Crystal record: Mg2HgSe2Te (Cmc21)

This crystal was built from Mg2CdSe2Te (Cmc21) by replacing Cd by Hg.

We optimised the atoms and lattice with plane-wave HSE06 in VASP, keeping the symmetry. For comparison we relaxed it with r2SCAN (VASP) and the machine-learned potential PET-MAD-S 1.6.

Computing times, on virtual CPUs of a shared Intel Xeon server
Method | k-points | One run
HSE06 (VASP) | 3×3×3 | 5 min on 8 CPUs
r2SCAN (VASP) | 4×4×3 | 4.8 min on 2 CPUs
LAK (VASP) | 4×4×3 | 11 min on 1 CPU
LMBJ (VASP) | 4×4×3 | 4.5 min on 1 CPU
PBE0 (VASP) | 2×2×2 | 1.9 min on 4 CPUs
PET-MAD-S 1.6 | n/a | under 1 s on 1 CPU
One run is the wall time to compute the 12-atom cell from scratch, at fixed geometry with those k-points, plus any analysis of its bands, orbitals and charges, which differs between methods. Semilocal runs correct the energies, forces and stresses of HSE06 (VASP) for a coarse k-mesh, and a single run's time leaves them out.

Spin-orbit coupling is left out of the properties listed below, though the crystal holds Hg and Te. The HSE06 k-mesh is coarse, which can put its gap about 0.05 eV off.

data_Mg2HgSe2Te
_symmetry_space_group_name_H-M 'Cmc21'
_symmetry_Int_Tables_number 36
_cell_length_a 13.125
_cell_length_b 7.529
_cell_length_c 7.127
_cell_angle_alpha 90
_cell_angle_beta 90
_cell_angle_gamma 90
loop_
_atom_site_label
_atom_site_fract_x
_atom_site_fract_y
_atom_site_fract_z
Mg1 0.321 0.3449 0.4999
Se1 0.3265 0.3392 0.1376
Hg1 0 0.6778 0.0198
Te1 0 0.3183 0.1251

Mg has 3 Se at 2.57 to 2.58 and 1 Te at 2.80 Å; Hg has 2 Se at 2.71 and 2 Te at 2.81 Å.

At 0 K, PET-MAD-S 1.6 finds no imaginary vibration at the zone centre.

Property | HSE06 | r2SCAN | PET-MAD-S 1.6
Band gap (eV) | 2.17 | 1.78 | n/a
Formation energy (eV/atom) | −0.965 | −0.968 | −0.979
Volume per atom (Å³) | 29.34 | 29.35 | 29.50
Bulk modulus (GPa) | n/a | n/a | 43
Harmonic-mean electron mass (m_e) | 0.170 | 0.182 | n/a
Harmonic-mean hole mass (m_e) | 0.43 | 0.43 | n/a

In HSE06 the gap is direct; the valence edge is mainly Se p and Te p. LMBJ in the program VASP disagrees on the harmonic-mean hole mass, giving 0.68 m_e. PBE0 typically makes a semiconductor's gap 0.5 eV too wide. The hybrid PBE0 in the program VASP disagrees on the band gap, giving 2.84 eV.